Relaxed structures: Sr3VRuO7

One point defect at a time was put into Sr3VRuO7: Sr vacancy (site 1 of 3); V interstitial; H interstitial. The perfect cell has 24 atoms. Its lattice was held, and the atoms relaxed.

Sr3VRuO7 (I4mm), spin-polarized, relaxed in PBE:
{"group": "I4mm", "cell": {"a": 3.929, "c": 20.206}, "sites": [["O", "2a", 0, 0, 0.1972], ["O", "2a", 0, 0, 0.8098], ["O", "2a", 0, 0, 0.9953], ["O", "4b", 0, 0.5, 0.0945], ["O", "4b", 0, 0.5, 0.4037], ["Ru", "2a", 0, 0, 0.0963], ["Sr", "2a", 0, 0, 0.3174], ["Sr", "2a", 0, 0, 0.5], ["Sr", "2a", 0, 0, 0.6839], ["V", "2a", 0, 0, 0.9039]]}

A neutral V interstitial in Sr3VRuO7 (I4mm), 24-atom cell, spin-polarized, relaxed in PBE:
25
Lattice="-3.9287 3.9287 0 -3.9287 -3.9287 0 1.9644 1.9644 10.1032" pbc="T T T"
O -3.836 0.351 0.061
O -4.021 3.578 0.061
O -3.929 -1.964 1.733
O -5.893 0 1.92
V -3.927 0.099 1.881
V -3.931 3.83 1.881
O -1.964 0 2.011
O -3.929 1.964 2.546
Sr -2.374 -1.978 3.556
Sr -1.555 1.978 3.556
O -3.953 -0.026 4.099
O 0.024 0.026 4.099
V -3.929 1.964 4.626
O -2.415 1.857 5.941
O -5.442 2.071 5.941
Sr -3.782 -0.124 6.579
Sr -0.147 0.124 6.579
O -1.964 3.929 7.689
Ru -5.82 1.895 8.127
Ru -2.038 2.033 8.127
O 0 1.964 8.115
O -1.964 0 8.436
O -3.929 1.964 8.501
Sr -3.837 -0.034 10.076
Sr -0.092 0.034 10.076

A neutral H interstitial in Sr3VRuO7 (I4mm), 24-atom cell, spin-polarized, relaxed in PBE:
25
Lattice="-3.9287 3.9287 0 -3.9287 -3.9287 0 1.9644 1.9644 10.1032" pbc="T T T"
Sr -1.963 -1.961 0.026
Sr -1.966 1.961 0.026
O -4.052 0.114 0.086
O -3.806 3.815 0.086
O -3.929 -1.964 1.74
V -3.944 -0.018 1.944
O -1.964 0 1.865
V 0.015 0.018 1.944
O -5.893 0 2.013
O -3.929 1.964 2.058
Sr -1.948 -1.946 3.732
Sr -1.981 1.946 3.732
O -3.888 -0.223 3.758
O -0.041 0.223 3.758
H -3.929 1.964 5.046
O -2.248 -1.901 6.188
O -1.681 1.901 6.188
Sr -3.918 0 6.336
Sr -0.011 0 6.336
O -3.929 1.964 8.008
O -1.964 3.929 8.056
Ru -1.977 -1.969 8.153
Ru -1.952 1.969 8.153
O -1.964 0 8.296
O 0 1.964 8.485
